Computed properties of TaNbW2S5O3 (Cm)

TaNbW2S5O3 was derived from TaNbW2O8 (Cmm2; itself made from NbO2 by substitution) by replacing 62.5% of the O by S in an ordered pattern.

The geometry is from r2SCAN (VASP, 520 eV cutoff) under symmetry constraints. Single-point runs followed with LDA (ABINIT). Values from PBEsol (VASP) and the machine-learned potential PET-MAD-S 1.6 follow a separate relaxation.

Computing times, on virtual CPUs of a shared server
Method | k-points | One run
r2SCAN (VASP) | 6×6×5 | not given
r2SCAN (GPAW) | 6×6×5 | 8.5 min on 8 CPUs
PBEsol (VASP) | 6×6×5 | not given
LDA (ABINIT) | 6×6×5 | not given
TPSS (Quantum ESPRESSO) | 6×6×5 | not given
PET-MAD-S 1.6 | n/a | under 1 s on 1 CPU
One run is the wall time to compute the 12-atom cell from scratch, at fixed geometry with those k-points, plus any analysis of its bands, orbitals and charges, which differs between methods.

The density of states is a broadened average over interpolated bands, and can be 20% or more from the value at the Fermi level itself. The formation energy's elemental references include the S8 molecule.

data_TaNbW2S5O3
_symmetry_space_group_name_H-M 'Cm'
_symmetry_Int_Tables_number 8
_cell_length_a 7.212
_cell_length_b 8.45
_cell_length_c 6.372
_cell_angle_alpha 90
_cell_angle_beta 90.91
_cell_angle_gamma 90
loop_
_atom_site_label
_atom_site_fract_x
_atom_site_fract_y
_atom_site_fract_z
O1 0.2693 0 0.9958
S1 0.4957 0.2801 0.2389
O2 0.7109 0 0.0006
O3 0.313 0 0.5034
S2 0.4988 0.2943 0.7549
S3 0.699 0 0.4991
Nb1 0.0482 0 0.4689
Ta1 0.49 0 0.8019
W1 0.4905 0 0.2184
W2 0.9902 0 0.0244

At 0 K, PET-MAD-S 1.6 finds no imaginary vibration at the zone centre. Its r2SCAN energy of mixing from TaNbW2O8 and TaNbW2S8 in the Cmm2 structure is +127 meV/atom.

Property | Method and value
Formation energy (eV/atom) | r2SCAN gives −1.297, PBEsol gives −1.215
Volume per atom (Å³) | r2SCAN gives 16.18, PBEsol gives 15.82, PET-MAD-S 1.6 gives 15.97
Bulk modulus (GPa) | PET-MAD-S 1.6 gives 166
Density of states within 0.4 eV of E_F (states/eV per atom) | r2SCAN gives 0.33, PBEsol gives 0.38, LDA gives 0.38

It has no band gap in r2SCAN.